Relaxed structures: FeCo4Ni2

Biaxial strain was applied to FeCo4Ni2 in the (0001) plane. Positive strain is tensile. The atoms and the rest of the lattice relaxed, so that the only stress is the imposed one.

FeCo4Ni2 (R3m), -0.5% biaxial strain in the (0001) plane, spin-polarized, relaxed in PBEsol (VASP):
{"group": "R3m", "cell": {"a": 2.438, "c": 42.423}, "sites": [["Co", "3a", 0, 0, 0.1423], ["Co", "3a", 0, 0, 0.2857], ["Co", "3a", 0, 0, 0.5724], ["Co", "3a", 0, 0, 0.7141], ["Fe", "3a", 0, 0, 0.8572], ["Ni", "3a", 0, 0, 0.0001], ["Ni", "3a", 0, 0, 0.4281]]}

FeCo4Ni2 (R3m), -1% biaxial strain in the (0001) plane, spin-polarized, relaxed in PBEsol (VASP):
{"group": "R3m", "cell": {"a": 2.426, "c": 42.547}, "sites": [["Co", "3a", 0, 0, 0.2859], ["Co", "3a", 0, 0, 0.4276], ["Co", "3a", 0, 0, 0.7143], ["Co", "3a", 0, 0, 0.8578], ["Fe", "3a", 0, 0, 0.1428], ["Ni", "3a", 0, 0, 0.5719], ["Ni", "3a", 0, 0, 0.9999]]}

FeCo4Ni2 (R3m), -1.5% biaxial strain in the (0001) plane, spin-polarized, relaxed in PBEsol (VASP):
{"group": "R3m", "cell": {"a": 2.413, "c": 42.659}, "sites": [["Co", "3a", 0, 0, 0.1422], ["Co", "3a", 0, 0, 0.2858], ["Co", "3a", 0, 0, 0.5724], ["Co", "3a", 0, 0, 0.7141], ["Fe", "3a", 0, 0, 0.8572], ["Ni", "3a", 0, 0, 0.0001], ["Ni", "3a", 0, 0, 0.4281]]}

FeCo4Ni2 (R3m), -1.5% biaxial strain in the (0001) plane, other dimensions held, spin-polarized, relaxed in PBEsol (VASP):
{"group": "R3m", "cell": {"a": 2.413, "c": 42.291}, "sites": [["Co", "3a", 0, 0, 0.1423], ["Co", "3a", 0, 0, 0.2857], ["Co", "3a", 0, 0, 0.5723], ["Co", "3a", 0, 0, 0.7141], ["Fe", "3a", 0, 0, 0.8572], ["Ni", "3a", 0, 0, 0.0001], ["Ni", "3a", 0, 0, 0.4282]]}
